Relaxed structures: Mn8Si

In Mn8Si, a fraction x of the Si atoms was replaced by Ge. Every composition used one cell of 18 atoms with 2 of these sites, and the atoms and the lattice relaxed.

Mn8Si (I4/mmm), relaxed in r2SCAN (our DFT code):
{"group": "I4/mmm", "cell": {"a": 7.392, "c": 3.483}, "sites": [["Mn", "8h", 0.1727, 0.1727, 0.5], ["Mn", "8i", 0, 0.341, 0], ["Si", "2a", 0, 0, 0]]}

Mn8Si (I4/mmm), relaxed in vdW-DF2 (VASP):
{"group": "I4/mmm", "cell": {"a": 7.585, "c": 3.581}, "sites": [["Mn", "8h", 0.1716, 0.1716, 0.5], ["Mn", "8i", 0, 0.3405, 0], ["Si", "2a", 0, 0, 0]]}

Mn8Si (I4/mmm), relaxed in r2SCAN+rVV10 (our DFT code):
{"group": "I4/mmm", "cell": {"a": 7.376, "c": 3.475}, "sites": [["Mn", "8h", 0.1726, 0.1726, 0.5], ["Mn", "8i", 0, 0.3409, 0], ["Si", "2a", 0, 0, 0]]}

Mn8Si (started in I4/mmm), relaxed in HSE06 (our DFT code):
{"group": "C2/m", "cell": {"a": 8.115, "b": 7.336, "c": 3.473, "beta": 115.32}, "sites": [["Mn", "4g", 0, 0.341, 0], ["Mn", "4i", 0.159, 0.5, 0.659], ["Mn", "8j", 0.1743, 0.1744, 0.6743], ["Si", "2a", 0, 0, 0]]}

Mn16SiGe (C2/m), relaxed in PBEsol (our DFT code):
{"group": "C2/m", "cell": {"a": 8.178, "b": 7.397, "c": 6.974, "beta": 115.24}, "sites": [["Ge", "2a", 0, 0, 0], ["Mn", "4g", 0, 0.344, 0], ["Mn", "4h", 0, 0.3401, 0.5], ["Mn", "4i", 0.1565, 0.5, 0.8269], ["Mn", "4i", 0.1594, 0.5, 0.331], ["Mn", "8j", 0.173, 0.1736, 0.3389], ["Mn", "8j", 0.1747, 0.1741, 0.835], ["Si", "2c", 0, 0, 0.5]]}

Mn16SiGe (C2/m), relaxed in vdW-DF2 (VASP):
{"group": "C2/m", "cell": {"a": 8.433, "b": 7.63, "c": 7.186, "beta": 115.21}, "sites": [["Ge", "2a", 0, 0, 0], ["Mn", "4g", 0, 0.3453, 0], ["Mn", "4h", 0, 0.3393, 0.5], ["Mn", "4i", 0.1556, 0.5, 0.8257], ["Mn", "4i", 0.1596, 0.5, 0.3319], ["Mn", "8j", 0.1725, 0.1736, 0.3398], ["Mn", "8j", 0.1758, 0.1748, 0.8344], ["Si", "2c", 0, 0, 0.5]]}

Mn16SiGe (C2/m), relaxed in r2SCAN+rVV10 (our DFT code):
{"group": "C2/m", "cell": {"a": 8.183, "b": 7.404, "c": 6.976, "beta": 115.23}, "sites": [["Ge", "2a", 0, 0, 0], ["Mn", "4g", 0, 0.3443, 0], ["Mn", "4h", 0, 0.3401, 0.5], ["Mn", "4i", 0.1565, 0.5, 0.8266], ["Mn", "4i", 0.1592, 0.5, 0.3313], ["Mn", "8j", 0.1733, 0.1741, 0.339], ["Mn", "8j", 0.1753, 0.1745, 0.8353], ["Si", "2c", 0, 0, 0.5]]}

Mn16SiGe (C2/m), relaxed in HSE06 (our DFT code):
{"group": "C2/m", "cell": {"a": 8.148, "b": 7.363, "c": 6.976, "beta": 115.34}, "sites": [["Ge", "2a", 0, 0, 0], ["Mn", "4g", 0, 0.3445, 0], ["Mn", "4h", 0, 0.3407, 0.5], ["Mn", "4i", 0.1561, 0.5, 0.8266], ["Mn", "4i", 0.1587, 0.5, 0.3308], ["Mn", "8j", 0.1762, 0.1767, 0.3404], ["Mn", "8j", 0.1777, 0.1772, 0.8367], ["Si", "2c", 0, 0, 0.5]]}

Mn8Ge (I4/mmm), relaxed in vdW-DF2 (VASP):
{"group": "I4/mmm", "cell": {"a": 7.68, "c": 3.606}, "sites": [["Ge", "2a", 0, 0, 0], ["Mn", "8h", 0.1776, 0.1776, 0.5], ["Mn", "8i", 0, 0.3443, 0]]}
